AgGaBr4 (C2/m)

The starting structure is that of CdCl2 (R-3m), with Cl replaced by Br and Cd replaced by equal parts of Ag and Ga in one ordered arrangement.

How was it computed?
VASP relaxed the cell in PBE+D3(BJ), with PBE PAW potentials (Ga_d, Br, Ag), a 450 eV cutoff, Gaussian smearing of 0.02 eV. That geometry also served for the hybrid HSE06@PBE (GPAW). A copy was also relaxed with the machine-learned potential PET-OMat-S+D3(BJ).

Computing times, on virtual CPUs of a shared server
Method | k-points | One run
PBE+D3(BJ) (VASP) | 7×7×4 | not given
HSE06@PBE (GPAW) | 4×4×2 | 3.9 min on 2 CPUs
PET-OMat-S+D3(BJ) | n/a | under 1 s on 1 CPU
One run is the wall time to compute the 6-atom cell from scratch, at fixed geometry with those k-points, plus any analysis of its bands, orbitals and charges, which differs between methods.

The formation energy's elemental references include the Br2 molecule.

What does the calculation predict?
Property | Method and value
Band gap (eV) | PBE+D3(BJ) gives 1.03, HSE06@PBE gives 2.16
Formation energy (eV/atom) | PBE+D3(BJ) gives −0.781, PET-OMat-S+D3(BJ) gives −0.832
Volume per atom (Å³) | PBE+D3(BJ) gives 26.81, PET-OMat-S+D3(BJ) gives 26.88
Bulk modulus (GPa) | PET-OMat-S+D3(BJ) gives 21
Harmonic-mean electron mass (m_e) | PBE+D3(BJ) gives 0.350

In PBE+D3(BJ) the gap is indirect; the valence edge is mainly Br p and Ag d; the conduction edge is mainly Ga s and Br p.

What is known of its stability?
At 0 K, PBE+D3(BJ) finds no imaginary vibration at the zone centre.

Where are the atoms?
The crystal is monoclinic (C2/m). Its primitive cell in extended XYZ format, in Å:
6
Lattice="6.2647 -1.909 -0.218 6.2647 1.909 -0.218 -1.4402 0 6.7748" pbc="T T T"
Ga 5.545 0 3.169
Br 10.135 0 3.693
Br 6.618 0 5.404
Br 4.471 0 0.935
Br 0.954 0 2.646
Ag 0 0 0